Relaxed structures: GeBi2Te4

In a sheet of GeBi2Te4, every Bi atom was replaced by In or Sb. Each began in the structure of GeBi2Te4, and the atoms and the in-plane lattice relaxed within its symmetry.

A sheet of GeIn2Te4, unstable to distortion according to a learned potential, relaxed in PBEsol (GPAW):
7
Lattice="4.1932 0 0 -2.0966 3.6314 0 0 0 23.3836" pbc="T T F"
Te 0 0 6.562
In 2.097 1.21 8.052
Te 0 2.421 10.053
Ge 0 0 11.692
Te 2.097 1.21 13.331
In 0 2.421 15.332
Te 0 0 16.822

A sheet of GeIn2Te4, unstable to distortion according to a learned potential, relaxed in PBE (CP2K):
7
Lattice="4.2997 0 0 -2.1498 3.7236 0 0 0 23.3836" pbc="T T F"
Te 0 0 6.446
In 2.15 1.241 7.95
Te 0 2.482 10.003
Ge 0 0 11.692
Te 2.15 1.241 13.38
In 0 2.482 15.433
Te 0 0 16.937

A sheet of GeIn2Te4, held on the lattice of GeBi2Te4, relaxed in PBEsol (GPAW):
7
Lattice="4.2839 0 0 -2.1419 3.71 0 0 0 23.86" pbc="T T F"
Te 0 0 6.92
In 2.142 1.237 8.362
Te 0 2.473 10.34
Ge 0 0 11.93
Te 2.142 1.237 13.52
In 0 2.473 15.498
Te 0 0 16.94

A sheet of GeIn2Te4, held on the lattice of GeBi2Te4, relaxed in PBE (CP2K):
7
Lattice="4.3895 0 0 -2.1948 3.8014 0 0 0 23.86" pbc="T T F"
Te 0 0 6.785
In 2.195 1.267 8.245
Te 0 2.534 10.28
Ge 0 0 11.93
Te 2.195 1.267 13.58
In 0 2.534 15.615
Te 0 0 17.075
